Relaxed structures: RbF

In RbF, a fraction x of the F atoms was replaced by Cl. Every composition used one cell of 8 atoms with 4 of these sites, and the atoms and the lattice relaxed.

RbF (Fm-3m), relaxed in LAK (VASP):
{"group": "Fm-3m", "cell": {"a": 5.611}, "sites": [["F", "4b", 0, 0, 0.5], ["Rb", "4a", 0, 0, 0]]}

Rb4ClF3 (Pm-3m), relaxed in PBE+D3 (SIESTA):
{"group": "Pm-3m", "cell": {"a": 6.044}, "sites": [["Cl", "1b", 0.5, 0.5, 0.5], ["F", "3d", 0, 0, 0.5], ["Rb", "1a", 0, 0, 0], ["Rb", "3c", 0, 0.5, 0.5]]}

Rb2ClF (P4/mmm), relaxed in LDA (GPAW):
{"group": "P4/mmm", "cell": {"a": 4.273, "c": 6.045}, "sites": [["Cl", "1b", 0, 0, 0.5], ["F", "1c", 0.5, 0.5, 0], ["Rb", "1a", 0, 0, 0], ["Rb", "1d", 0.5, 0.5, 0.5]]}

Rb2ClF (P4/mmm), relaxed in LAK (VASP):
{"group": "P4/mmm", "cell": {"a": 4.395, "c": 6.216}, "sites": [["Cl", "1b", 0, 0, 0.5], ["F", "1c", 0.5, 0.5, 0], ["Rb", "1a", 0, 0, 0], ["Rb", "1d", 0.5, 0.5, 0.5]]}

Rb2ClF (P4/mmm), relaxed in PBE+D3 (SIESTA):
{"group": "P4/mmm", "cell": {"a": 4.45, "c": 6.3}, "sites": [["Cl", "1b", 0, 0, 0.5], ["F", "1c", 0.5, 0.5, 0], ["Rb", "1a", 0, 0, 0], ["Rb", "1d", 0.5, 0.5, 0.5]]}

Rb4Cl3F (Pm-3m), unstable to distortion according to a learned potential, relaxed in PBE+D3 (SIESTA):
{"group": "Pm-3m", "cell": {"a": 6.511}, "sites": [["Cl", "3c", 0, 0.5, 0.5], ["F", "1a", 0, 0, 0], ["Rb", "1b", 0.5, 0.5, 0.5], ["Rb", "3d", 0, 0, 0.5]]}

RbCl (Fm-3m), relaxed in LAK (VASP):
{"group": "Fm-3m", "cell": {"a": 6.561}, "sites": [["Cl", "4b", 0, 0, 0.5], ["Rb", "4a", 0, 0, 0]]}
